Relaxed structures: Pd

In pure Pd, every Pd atom was replaced by Ag, Pt or Au. Each began in the structure of Pd, and the atoms and the lattice relaxed within its symmetry.

Pd (Fm-3m), relaxed in BLYP (VASP):
{"group": "Fm-3m", "cell": {"a": 4.031}, "sites": [["Pd", "4a", 0, 0, 0]]}

Ag (Fm-3m), relaxed in BLYP (VASP):
{"group": "Fm-3m", "cell": {"a": 4.261}, "sites": [["Ag", "4a", 0, 0, 0]]}

Au (Fm-3m), relaxed in BLYP (VASP):
{"group": "Fm-3m", "cell": {"a": 4.275}, "sites": [["Au", "4a", 0, 0, 0]]}
